Monoclinic Li3AgGe2O6 from first principles

This crystal was modelled from Ag2GeO3 (P212121) by replacing 75% of the Ag by Li in an ordered pattern.

HSE06: hybrid DFT, gave the structure
r2SCAN: meta-GGA DFT, relaxed for itself
SevenNet-0: machine-learned potential, relaxed for itself

Computing times, on virtual CPUs of a shared Intel Xeon server
Method | k-points | One run
HSE06 | 4×3×2 | 2.7 min on 2 CPUs
r2SCAN | 5×3×2 | 1.9 min on 1 CPU
r2SCAN+D3(BJ) | 5×3×2 | 61 s on 1 CPU
SevenNet-0 | n/a | under 1 s on 1 CPU
One run is the wall time to compute the 24-atom cell from scratch, at fixed geometry with those k-points, plus any analysis of its bands, orbitals and charges, which differs between methods. Semilocal runs correct the energies, forces and stresses of HSE06 for a coarse k-mesh, and a single run's time leaves them out.

The HSE06 k-mesh is coarse, which can put its gap about 0.05 eV off.

data_Li3AgGe2O6
_symmetry_space_group_name_H-M 'P21'
_symmetry_Int_Tables_number 4
_cell_length_a 6.436
_cell_length_b 4.462
_cell_length_c 10.032
_cell_angle_alpha 90
_cell_angle_beta 91.11
_cell_angle_gamma 90
loop_
_atom_site_label
_atom_site_fract_x
_atom_site_fract_y
_atom_site_fract_z
O1 0.6481 0.206 0.0257
O2 0.1536 0.7554 0.4535
O3 0.3613 0.1699 0.2787
O4 0.1032 0.3279 0.7817
O5 0.0897 0.2746 0.0684
O6 0.4006 0.2478 0.5585
Ge1 0.6318 0.4759 0.5729
Ge2 0.8742 0.0216 0.0701
Li1 0.1247 0.52 0.2673
Ag1 0.3805 0.0043 0.7782
Li2 0.1159 0.4375 0.5885
Li3 0.3777 0.0589 0.0901

Li has 4 O at 1.95 to 2.28 Å; Ag has 4 O at 2.30 to 2.46 Å; Ge has 4 O at 1.72 to 1.81 Å.

At 0 K, HSE06 finds no imaginary vibration at the zone centre.

Band gap (eV): HSE06 gives 2.97, r2SCAN gives 1.78
Formation energy (eV/atom): HSE06 gives −1.661, r2SCAN gives −1.753, SevenNet-0 gives −1.658
Volume per atom (Å³): HSE06 gives 12.00, r2SCAN gives 11.90, SevenNet-0 gives 12.41
Bulk modulus (GPa): SevenNet-0 gives 64
Harmonic-mean electron mass (m_e): r2SCAN gives 0.450
Shear modulus (GPa): SevenNet-0 gives 25

In HSE06 the gap is indirect.